Relaxed structures: AgGaTe2

In AgGaTe2, one Ga atom in 8 was replaced by Ge, In or Hg. All runs used one cell of 32 atoms, in which the atoms and the lattice relaxed.

AgGaTe2 (I-42d), relaxed in LDA (CP2K):
{"group": "I-42d", "cell": {"a": 6.246, "c": 12.056}, "sites": [["Ag", "4a", 0, 0, 0], ["Ga", "4b", 0, 0, 0.5], ["Te", "8d", 0.2357, 0.75, 0.625]]}

Ge substituting for Ga in AgGaTe2 (I-42d), 1 in 8, relaxed in r2SCAN (our DFT code):
{"group": "I-4", "cell": {"a": 9.019, "c": 24.384}, "sites": [["Ag", "4e", 0, 0, 0.2475], ["Ag", "4f", 0, 0.5, 0.0011], ["Ag", "8g", 0.2492, 0.7498, 0.1252], ["Ga", "2b", 0, 0, 0.5], ["Ga", "2c", 0, 0.5, 0.25], ["Ga", "2d", 0, 0.5, 0.75], ["Ga", "8g", 0.2447, 0.2478, 0.6263], ["Ge", "2a", 0, 0, 0], ["Te", "8g", 0.0062, 0.2572, 0.6892], ["Te", "8g", 0.0097, 0.7607, 0.4372], ["Te", "8g", 0.0115, 0.7505, 0.9355], ["Te", "8g", 0.0117, 0.2613, 0.1868]]}

Ge substituting for Ga in AgGaTe2 (I-42d), 1 in 8, relaxed in PBEsol (our DFT code):
{"group": "I-4", "cell": {"a": 8.893, "c": 24.366}, "sites": [["Ag", "4e", 0, 0, 0.2481], ["Ag", "4f", 0, 0.5, 0.0015], ["Ag", "8g", 0.2491, 0.7498, 0.1251], ["Ga", "2b", 0, 0, 0.5], ["Ga", "2c", 0, 0.5, 0.25], ["Ga", "2d", 0, 0.5, 0.75], ["Ga", "8g", 0.2452, 0.2481, 0.6262], ["Ge", "2a", 0, 0, 0], ["Te", "8g", 0.0035, 0.2548, 0.6889], ["Te", "8g", 0.007, 0.758, 0.4372], ["Te", "8g", 0.0085, 0.7483, 0.9358], ["Te", "8g", 0.0086, 0.2581, 0.1869]]}

Ge substituting for Ga in AgGaTe2 (I-42d), 1 in 8, relaxed in HSE06 (our DFT code):
{"group": "I-4", "cell": {"a": 9.034, "c": 24.439}, "sites": [["Ag", "4e", 0, 0, 0.2475], ["Ag", "4f", 0, 0.5, 0.0011], ["Ag", "8g", 0.2494, 0.7495, 0.1252], ["Ga", "2b", 0, 0, 0.5], ["Ga", "2c", 0, 0.5, 0.25], ["Ga", "2d", 0, 0.5, 0.75], ["Ga", "8g", 0.2447, 0.2479, 0.6263], ["Ge", "2a", 0, 0, 0], ["Te", "8g", 0.0071, 0.2579, 0.6892], ["Te", "8g", 0.0106, 0.7615, 0.4373], ["Te", "8g", 0.0123, 0.7515, 0.9354], ["Te", "8g", 0.0125, 0.2621, 0.1868]]}

Ge substituting for Ga in AgGaTe2 (I-42d), 1 in 8, relaxed in LDA (CP2K):
{"group": "I-4", "cell": {"a": 8.847, "c": 24.248}, "sites": [["Ag", "4e", 0, 0, 0.248], ["Ag", "4f", 0, 0.5, 0.0014], ["Ag", "8g", 0.2491, 0.7497, 0.1252], ["Ga", "2b", 0, 0, 0.5], ["Ga", "2c", 0, 0.5, 0.25], ["Ga", "2d", 0, 0.5, 0.75], ["Ga", "8g", 0.2452, 0.2481, 0.6262], ["Ge", "2a", 0, 0, 0], ["Te", "8g", 0.0038, 0.2549, 0.6889], ["Te", "8g", 0.0072, 0.7582, 0.4372], ["Te", "8g", 0.0087, 0.7484, 0.9357], ["Te", "8g", 0.0088, 0.2584, 0.1869]]}

In substituting for Ga in AgGaTe2 (I-42d), 1 in 8, relaxed in r2SCAN (our DFT code):
{"group": "I-4", "cell": {"a": 9.032, "c": 24.417}, "sites": [["Ag", "4e", 0, 0, 0.2465], ["Ag", "4f", 0, 0.5, 0.0012], ["Ag", "8g", 0.2454, 0.2477, 0.3735], ["Ga", "2b", 0, 0, 0.5], ["Ga", "2c", 0, 0.5, 0.25], ["Ga", "2d", 0, 0.5, 0.75], ["Ga", "8g", 0.2459, 0.2475, 0.6264], ["In", "2a", 0, 0, 0], ["Te", "8g", 0.009, 0.2563, 0.6898], ["Te", "8g", 0.0096, 0.7478, 0.9333], ["Te", "8g", 0.0104, 0.7604, 0.4375], ["Te", "8g", 0.0106, 0.2622, 0.1867]]}

In substituting for Ga in AgGaTe2 (I-42d), 1 in 8, relaxed in PBEsol (our DFT code):
{"group": "I-4", "cell": {"a": 8.903, "c": 24.395}, "sites": [["Ag", "4e", 0, 0, 0.2468], ["Ag", "4f", 0, 0.5, 0.001], ["Ag", "8g", 0.2454, 0.2473, 0.3736], ["Ga", "2b", 0, 0, 0.5], ["Ga", "2c", 0, 0.5, 0.25], ["Ga", "2d", 0, 0.5, 0.75], ["Ga", "8g", 0.2466, 0.2475, 0.6263], ["In", "2a", 0, 0, 0], ["Te", "8g", 0.0066, 0.7453, 0.9334], ["Te", "8g", 0.0068, 0.2537, 0.6897], ["Te", "8g", 0.0073, 0.2593, 0.1867], ["Te", "8g", 0.0075, 0.7575, 0.4375]]}

In substituting for Ga in AgGaTe2 (I-42d), 1 in 8, relaxed in HSE06 (our DFT code):
{"group": "I-4", "cell": {"a": 9.048, "c": 24.466}, "sites": [["Ag", "4e", 0, 0, 0.2469], ["Ag", "4f", 0, 0.5, 0.001], ["Ag", "8g", 0.2458, 0.2481, 0.3736], ["Ga", "2b", 0, 0, 0.5], ["Ga", "2c", 0, 0.5, 0.25], ["Ga", "2d", 0, 0.5, 0.75], ["Ga", "8g", 0.246, 0.2476, 0.6264], ["In", "2a", 0, 0, 0], ["Te", "8g", 0.0097, 0.2574, 0.6897], ["Te", "8g", 0.0104, 0.7491, 0.9335], ["Te", "8g", 0.0112, 0.7612, 0.4375], ["Te", "8g", 0.0115, 0.2628, 0.1868]]}

In substituting for Ga in AgGaTe2 (I-42d), 1 in 8, relaxed in LDA (CP2K):
{"group": "I-4", "cell": {"a": 8.858, "c": 24.279}, "sites": [["Ag", "4e", 0, 0, 0.2469], ["Ag", "4f", 0, 0.5, 0.001], ["Ag", "8g", 0.2456, 0.2474, 0.3736], ["Ga", "2b", 0, 0, 0.5], ["Ga", "2c", 0, 0.5, 0.25], ["Ga", "2d", 0, 0.5, 0.75], ["Ga", "8g", 0.2465, 0.2474, 0.6263], ["In", "2a", 0, 0, 0], ["Te", "8g", 0.0069, 0.2539, 0.6897], ["Te", "8g", 0.0069, 0.7456, 0.9334], ["Te", "8g", 0.0076, 0.2595, 0.1867], ["Te", "8g", 0.0077, 0.7577, 0.4375]]}

Hg substituting for Ga in AgGaTe2 (I-42d), 1 in 8, relaxed in r2SCAN (our DFT code):
{"group": "I-4", "cell": {"a": 8.957, "c": 24.72}, "sites": [["Ag", "4e", 0, 0, 0.2445], ["Ag", "4f", 0, 0.5, 0.5009], ["Ag", "8g", 0.2456, 0.2457, 0.3732], ["Ga", "2b", 0, 0, 0.5], ["Ga", "2c", 0, 0.5, 0.25], ["Ga", "2d", 0, 0.5, 0.75], ["Ga", "8g", 0.2432, 0.2499, 0.6258], ["Hg", "2a", 0, 0, 0], ["Te", "8g", 0.0074, 0.7474, 0.9326], ["Te", "8g", 0.0086, 0.2535, 0.6909], ["Te", "8g", 0.0101, 0.759, 0.4378], ["Te", "8g", 0.0107, 0.2631, 0.1858]]}

Hg substituting for Ga in AgGaTe2 (I-42d), 1 in 8, relaxed in PBEsol (our DFT code):
{"group": "I-4", "cell": {"a": 8.835, "c": 24.665}, "sites": [["Ag", "4e", 0, 0, 0.2448], ["Ag", "4f", 0, 0.5, 0.5006], ["Ag", "8g", 0.2449, 0.7546, 0.6268], ["Ga", "2b", 0, 0, 0.5], ["Ga", "2c", 0, 0.5, 0.25], ["Ga", "2d", 0, 0.5, 0.75], ["Ga", "8g", 0.2441, 0.2505, 0.6255], ["Hg", "2a", 0, 0, 0], ["Te", "8g", 0.0041, 0.746, 0.9331], ["Te", "8g", 0.0068, 0.2509, 0.6907], ["Te", "8g", 0.0073, 0.7561, 0.4378], ["Te", "8g", 0.0074, 0.2603, 0.1857]]}

Hg substituting for Ga in AgGaTe2 (I-42d), 1 in 8, relaxed in HSE06 (our DFT code):
{"group": "I-4", "cell": {"a": 9.003, "c": 24.607}, "sites": [["Ag", "4e", 0, 0, 0.2451], ["Ag", "4f", 0, 0.5, 0.5008], ["Ag", "8g", 0.2461, 0.2465, 0.3735], ["Ga", "2b", 0, 0, 0.5], ["Ga", "2c", 0, 0.5, 0.25], ["Ga", "2d", 0, 0.5, 0.75], ["Ga", "8g", 0.2435, 0.2505, 0.6258], ["Hg", "2a", 0, 0, 0], ["Te", "8g", 0.0085, 0.7484, 0.9328], ["Te", "8g", 0.0088, 0.255, 0.6907], ["Te", "8g", 0.0111, 0.7599, 0.4376], ["Te", "8g", 0.0116, 0.2634, 0.1861]]}

Hg substituting for Ga in AgGaTe2 (I-42d), 1 in 8, relaxed in LDA (CP2K):
{"group": "I-4", "cell": {"a": 8.794, "c": 24.542}, "sites": [["Ag", "4e", 0, 0, 0.2449], ["Ag", "4f", 0, 0.5, 0.5005], ["Ag", "8g", 0.245, 0.7547, 0.6267], ["Ga", "2b", 0, 0, 0.5], ["Ga", "2c", 0, 0.5, 0.25], ["Ga", "2d", 0, 0.5, 0.75], ["Ga", "8g", 0.2441, 0.2503, 0.6256], ["Hg", "2a", 0, 0, 0], ["Te", "8g", 0.0045, 0.746, 0.9331], ["Te", "8g", 0.007, 0.2512, 0.6907], ["Te", "8g", 0.0075, 0.2605, 0.1857], ["Te", "8g", 0.0077, 0.7565, 0.4378]]}
